Crystal record: Ga2Al2PSb3 (R3m)

The starting structure is that of AlSb (F-43m), with 1/2 of the Al replaced by Ga and 1/4 of the Sb replaced by P in one ordered arrangement.

Method
We optimised the atoms and lattice with plane-wave PBEsol in VASP, keeping the symmetry. For comparison we relaxed it with the machine-learned potential MACE-MPA-0.

Computing times, on virtual CPUs of a shared server
Method | k-points | One run
PBEsol (VASP) | 10×10×10 | 2.9 min on 4 CPUs
LAK (VASP) | 10×10×10 | 10 min on 8 CPUs
MACE-MPA-0 | n/a | under 1 s on 1 CPU
One run is the wall time to compute the 8-atom cell from scratch, at fixed geometry with those k-points, plus any analysis of its bands, orbitals and charges, which differs between methods.

The density of states is a broadened average over interpolated bands, and can be 20% or more from the value at the Fermi level itself. The formation energy's elemental references include orthorhombic P.

Structure
The crystal is trigonal (R3m). Its primitive cell in extended XYZ format, in Å:
8
Lattice="-4.2315 0 0 -2.1158 -3.6646 0 2.1158 1.2215 13.8258" pbc="T T T"
Al 0 0 10.593
Al -4.232 -2.443 3.393
P 0 0 12.958
Ga -4.232 -2.443 13.611
Ga -2.116 -1.222 6.994
Sb -2.116 -1.222 9.627
Sb -4.232 -2.443 6.059
Sb 0 0 2.438

Properties
Property | Method and value
Formation energy (eV/atom) | PBEsol gives −0.133, MACE-MPA-0 gives −0.188
Volume per atom (Å³) | PBEsol gives 26.80, MACE-MPA-0 gives 27.59
Bulk modulus (GPa) | MACE-MPA-0 gives 54
Density of states at E_F (states/eV per atom) | PBEsol gives 0.04

It has no band gap in PBEsol.

Stability
At 0 K, MACE-MPA-0 finds no imaginary vibration in a supercell of 32 atoms.